Relaxed structures: ZrCuInBi

Films of ZrCuInBi with (100) faces were cut to different thicknesses. Each has the bulk's composition, and bare surfaces. Indices refer to the conventional cell of the ordered crystal (P4/nmm). The in-plane lattice was held at the bulk's, and all atoms relaxed.

The (100) surface of ZrCuInBi (P4/nmm), 6.3 Å film, relaxed in PBE (VASP):
12
Lattice="9.8321 0 0 0 4.1781 0 0 0 17.1758" pbc="T T F"
Bi 1.505 0 6.259
In 5.299 2.089 6.276
Zr 7.871 0 6.576
Cu 9.681 2.089 6.71
Cu 0.075 0 8.588
In 4.612 0 8.588
Zr 2.28 2.089 8.588
Bi 7.579 2.089 8.588
Cu 9.681 2.089 10.466
Zr 7.871 0 10.6
Bi 1.505 0 10.917
In 5.299 2.089 10.9

The (100) surface of ZrCuInBi (P4/nmm), 8.4 Å film, relaxed in PBE (VASP):
16
Lattice="9.8321 0 0 0 4.1781 0 0 0 19.2637" pbc="T T F"
In 4.554 0 5.931
Bi 0.068 0 6.129
In 6.589 2.089 6.959
Zr 2.248 2.089 7.111
Cu 9.438 2.089 7.931
Cu 0.822 0 8.841
Bi 3.641 0 8.906
Zr 7.901 0 8.862
Zr 1.931 2.089 10.402
Bi 6.191 2.089 10.358
Cu 9.01 2.089 10.423
Cu 0.394 0 11.333
Zr 7.584 0 12.152
In 3.243 0 12.305
Bi 9.764 2.089 13.135
In 5.278 2.089 13.332
